Relaxed structures: SnSi7

In SnSi7, one Sn atom in 4 was replaced by Al or As. All runs used one cell of 32 atoms, in which the atoms and the lattice relaxed.

Al substituting for Sn in SnSi7 (P3m1), 1 in 4, relaxed in PBEsol (VASP):
{"group": "P3m1", "cell": {"a": 7.77, "c": 13.041}, "sites": [["Al", "1a", 0, 0, 0.4592], ["Si", "1a", 0, 0, 0.2713], ["Si", "1a", 0, 0, 0.7882], ["Si", "1a", 0, 0, 0.9693], ["Si", "1b", "1/3", "2/3", 0.0281], ["Si", "1b", "1/3", "2/3", 0.2106], ["Si", "1b", "1/3", "2/3", 0.5468], ["Si", "1b", "1/3", "2/3", 0.7265], ["Si", "3d", 0.0001, 0.5001, 0.9679], ["Si", "3d", 0.3126, 0.1563, 0.5476], ["Si", "3d", 0.3314, 0.1657, 0.2095], ["Si", "3d", 0.3324, 0.1662, 0.7268], ["Si", "3d", 0.3338, 0.1669, 0.0278], ["Si", "3d", 0.5, 0.0001, 0.786], ["Si", "3d", 0.5006, 0.0012, 0.2679], ["Sn", "3d", 0.5035, 0.007, 0.4665]]}

As substituting for Sn in SnSi7 (P3m1), 1 in 4, relaxed in PBEsol (VASP):
{"group": "P3m1", "cell": {"a": 7.806, "c": 12.894}, "sites": [["As", "1a", 0, 0, 0.4705], ["Si", "1a", 0, 0, 0.2741], ["Si", "1a", 0, 0, 0.7865], ["Si", "1a", 0, 0, 0.9695], ["Si", "1b", "1/3", "2/3", 0.0236], ["Si", "1b", "1/3", "2/3", 0.2065], ["Si", "1b", "1/3", "2/3", 0.5518], ["Si", "1b", "1/3", "2/3", 0.7327], ["Si", "3d", 0.0019, 0.5009, 0.265], ["Si", "3d", 0.3259, 0.1629, 0.5436], ["Si", "3d", 0.3314, 0.1657, 0.7266], ["Si", "3d", 0.3315, 0.1658, 0.0282], ["Si", "3d", 0.332, 0.166, 0.2123], ["Si", "3d", 0.5009, 0.0017, 0.9696], ["Si", "3d", 0.501, 0.0019, 0.7856], ["Sn", "3d", 0.0056, 0.5028, 0.464]]}
